Relaxed structures: CaBi2O6

In CaBi2O6, every Ca atom was replaced by Mg, Cd or Pb. Each began in the structure of CaBi2O6, and the atoms and the lattice relaxed within its symmetry.

CaBi2O6 (P-31m), relaxed in PBEsol (VASP):
{"group": "P-31m", "cell": {"a": 5.544, "c": 4.988}, "sites": [["Bi", "2d", "1/3", "2/3", 0.5], ["Ca", "1a", 0, 0, 0], ["O", "6k", 0, 0.3593, 0.2685]]}

CaBi2O6 (P-31m), relaxed in LAK (VASP):
{"group": "P-31m", "cell": {"a": 5.596, "c": 4.953}, "sites": [["Bi", "2d", "1/3", "2/3", 0.5], ["Ca", "1a", 0, 0, 0], ["O", "6k", 0, 0.3588, 0.2685]]}

CaBi2O6 (P-31m), relaxed in WC (SIESTA):
{"group": "P-31m", "cell": {"a": 5.619, "c": 4.942}, "sites": [["Bi", "2d", "1/3", "2/3", 0.5], ["Ca", "1a", 0, 0, 0], ["O", "6k", 0, 0.3593, 0.2623]]}

MgBi2O6 (P-31m), relaxed in PBEsol (VASP):
{"group": "P-31m", "cell": {"a": 5.458, "c": 4.503}, "sites": [["Bi", "2d", "1/3", "2/3", 0.5], ["Mg", "1a", 0, 0, 0], ["O", "6k", 0, 0.34, 0.2504]]}

MgBi2O6 (P-31m), relaxed in LAK (VASP):
{"group": "P-31m", "cell": {"a": 5.495, "c": 4.5}, "sites": [["Bi", "2d", "1/3", "2/3", 0.5], ["Mg", "1a", 0, 0, 0], ["O", "6k", 0, 0.3391, 0.2509]]}

CdBi2O6 (P-31m), relaxed in r2SCAN (VASP):
{"group": "P-31m", "cell": {"a": 5.556, "c": 4.782}, "sites": [["Bi", "2d", "1/3", "2/3", 0.5], ["Cd", "1a", 0, 0, 0], ["O", "6k", 0, 0.3562, 0.2633]]}

CdBi2O6 (P-31m), relaxed in LAK (VASP):
{"group": "P-31m", "cell": {"a": 5.61, "c": 4.809}, "sites": [["Bi", "2d", "1/3", "2/3", 0.5], ["Cd", "1a", 0, 0, 0], ["O", "6k", 0, 0.3571, 0.2635]]}

PbBi2O6 (P-31m), relaxed in PBEsol (VASP):
{"group": "P-31m", "cell": {"a": 5.622, "c": 5.239}, "sites": [["Bi", "2d", "1/3", "2/3", 0.5], ["O", "6k", 0, 0.3685, 0.2773], ["Pb", "1a", 0, 0, 0]]}

PbBi2O6 (P-31m), relaxed in LAK (VASP):
{"group": "P-31m", "cell": {"a": 5.673, "c": 5.284}, "sites": [["Bi", "2d", "1/3", "2/3", 0.5], ["O", "6k", 0, 0.3697, 0.2798], ["Pb", "1a", 0, 0, 0]]}

PbBi2O6 (P-31m), relaxed in WC (SIESTA):
{"group": "P-31m", "cell": {"a": 5.703, "c": 5.198}, "sites": [["Bi", "2d", "1/3", "2/3", 0.5], ["O", "6k", 0, 0.37, 0.2706], ["Pb", "1a", 0, 0, 0]]}

PbBi2O6 (P-31m), held on the lattice of CaBi2O6, relaxed in r2SCAN (VASP):
{"group": "P-31m", "cell": {"a": 5.549, "c": 5.004}, "sites": [["Bi", "2d", "1/3", "2/3", 0.5], ["O", "6k", 0, 0.3698, 0.2693], ["Pb", "1a", 0, 0, 0]]}

PbBi2O6 (P-31m), held on the lattice of CaBi2O6, relaxed in PBEsol (VASP):
{"group": "P-31m", "cell": {"a": 5.544, "c": 4.988}, "sites": [["Bi", "2d", "1/3", "2/3", 0.5], ["O", "6k", 0, 0.3679, 0.2668], ["Pb", "1a", 0, 0, 0]]}

PbBi2O6 (P-31m), held on the lattice of CaBi2O6, relaxed in LAK (VASP):
{"group": "P-31m", "cell": {"a": 5.596, "c": 4.953}, "sites": [["Bi", "2d", "1/3", "2/3", 0.5], ["O", "6k", 0, 0.3698, 0.267], ["Pb", "1a", 0, 0, 0]]}
